Computed properties of MgBePb2P4 (I-4)

This crystal was built from MgBeSn2P4 (I-4) by replacing Sn by Pb.

Structure relaxed by HSE06 in the program VASP. Also run on that structure: r2SCAN+rVV10 (VASP). Relaxed separately: r2SCAN (VASP) and the machine-learned potential SevenNet-0.

Computing times, on virtual CPUs of a shared Intel Xeon server
Method | k-points | One run
HSE06 (VASP) | 2×2×2 | 3 min on 1 CPU
r2SCAN (VASP) | 7×7×7 | 3.8 min on 2 CPUs
r2SCAN+rVV10 (VASP) | 7×7×7 | 7 min on 2 CPUs
SevenNet-0 | n/a | under 1 s on 1 CPU
One run is the wall time to compute the 8-atom cell from scratch, at fixed geometry with those k-points, plus any analysis of its bands, orbitals and charges, which differs between methods. Semilocal runs correct the energies, forces and stresses of HSE06 (VASP) for a coarse k-mesh, and a single run's time leaves them out.

Spin-orbit coupling is left out of the properties listed below, though the crystal holds Pb. The formation energy's elemental references include orthorhombic P. The HSE06 k-mesh is coarse, which can put its gap about 0.1 eV off.

The crystal is tetragonal (I-4). Its primitive cell in fractional coordinates:
a, b, c = 7.039, 7.039, 7.039 Å; α, β, γ = 132.56°, 132.56°, 69.34°
Be 0.25 0.75 0.5
Mg 0 0 0
P 0.923 0.4104 0.0636
P 0.5896 0.6532 0.5126
P 0.3468 0.8594 0.9364
P 0.1406 0.077 0.4874
Pb 0.5 0.5 0
Pb 0.75 0.25 0.5

Mg has 4 P at 2.51 Å; Be has 4 P at 2.20 Å.

Property | Method and value
Band gap (eV) | HSE06 gives 0.99, r2SCAN gives 0.48, r2SCAN+rVV10 gives 0.52
Formation energy (eV/atom) | HSE06 gives −0.100, r2SCAN gives −0.139, SevenNet-0 gives 0.039
Volume per atom (Å³) | HSE06 gives 23.20, r2SCAN gives 23.51, SevenNet-0 gives 24.56
Bulk modulus (GPa) | HSE06 gives 64, r2SCAN gives 62, SevenNet-0 gives 52
Harmonic-mean hole mass (m_e) | r2SCAN gives 0.17
Shear modulus (GPa) | HSE06 gives 36, r2SCAN gives 34, SevenNet-0 gives 10

In HSE06 the gap is indirect; the valence edge is mainly P p; the conduction edge is mainly P p and Pb s. PBEsol in the program VASP disagrees on the band gap, giving 0.23 eV.

At 0 K, PBEsol in the program VASP finds no imaginary vibration at the zone centre.